Relaxed structures: NiSi

The amount of Ge in NiSi was varied, by putting it in place of one Si atom in cells of 32, 16 and 8 atoms. In each cell the atoms and the lattice relaxed.

Ge substituting for Si in NiSi (Pnma), 6.25% Ge, relaxed in PBEsol (VASP):
32
Lattice="-5.1141 0 -5.526 5.1115 0 -5.5236 5.1128 -6.7377 0.0012" pbc="T T T"
Ni -0.053 -0.853 -10.012
Ni 2.509 -4.211 -9.325
Si 6.017 -5.9 -8.77
Si 0.932 -2.518 -8.776
Si 4.195 -4.211 -7.808
Si -0.914 -0.843 -7.808
Ni 2.607 -5.896 -7.254
Ni 2.607 -2.526 -7.254
Ni 7.691 -5.928 -7.242
Ni 5.157 -5.894 -6.562
Ni 5.157 -2.529 -6.562
Ni 0.067 -2.492 -6.536
Si 1.637 -4.211 -6.011
Si 6.755 -4.211 -6.013
Si -3.471 -0.838 -5.993
Si 1.642 -0.846 -5.992
Si 3.472 -5.889 -5.049
Si 8.585 -5.903 -5.039
Si -1.641 -2.519 -5.042
Si 3.472 -2.533 -5.049
Ni -0.055 -4.211 -4.492
Ni 5.079 -4.211 -4.513
Ni -0.052 -0.832 -4.487
Ni 2.477 -4.211 -3.824
Ni 2.511 -0.852 -3.795
Ni -2.602 -0.832 -3.796
Si 6.046 -5.904 -3.25
Si 0.905 -2.522 -3.247
Ge 4.183 -4.211 -2.261
Si -0.912 -0.841 -2.283
Ni 2.58 -2.494 -1.718
Ni 5.181 -5.93 -1.01

Ge substituting for Si in NiSi (Pnma), 12.5% Ge, relaxed in PBEsol (VASP):
16
Lattice="-5.1555 3.3412 -0.0017 5.1555 3.3412 0.0017 -0.0019 -3.3412 -5.5661" pbc="T T T"
Si -1.648 0.848 -5.099
Si 3.508 0.822 -5.097
Ni -0.06 -0.835 -4.521
Ni -0.024 2.506 -4.539
Ni -2.649 2.506 -3.851
Ni 2.536 2.506 -3.835
Si -4.219 0.841 -3.268
Si 0.936 0.83 -3.266
Ge -0.942 2.506 -2.287
Si 4.231 2.506 -2.32
Ni -2.556 0.792 -1.731
Ni 2.6 0.879 -1.729
Ni 0.062 0.79 -1.026
Ni 0.062 4.222 -1.026
Si -3.481 2.506 -0.476
Si 1.627 2.506 -0.458

Ge substituting for Si in NiSi (Pnma), 25% Ge, relaxed in PBEsol (VASP):
8
Lattice="0 -3.3589 0 -5.1806 0 -0.0031 -0.0034 0 -5.584" pbc="T T T"
Si -1.652 -2.519 -5.118
Ni -0.037 -0.84 -4.552
Ni -2.657 -0.84 -3.873
Si -4.229 -2.519 -3.295
Ge -0.945 -0.84 -2.302
Ni -2.593 -2.519 -1.728
Ni -5.101 -2.519 -1.012
Si -3.523 -0.84 -0.468

Ge substituting for Si in NiSi (Pnma), 25% Ge, relaxed in r2SCAN (GPAW):
8
Lattice="0 -3.355 0 -5.1867 0 -0.0017 -0.0017 0 -5.6518" pbc="T T T"
Si -1.652 -2.516 -5.197
Ni -0.026 -0.839 -4.597
Ni -2.649 -0.839 -3.931
Si -4.229 -2.516 -3.315
Ge -0.947 -0.839 -2.348
Ni -2.602 -2.516 -1.734
Ni -5.119 -2.516 -1.036
Si -3.529 -0.839 -0.456
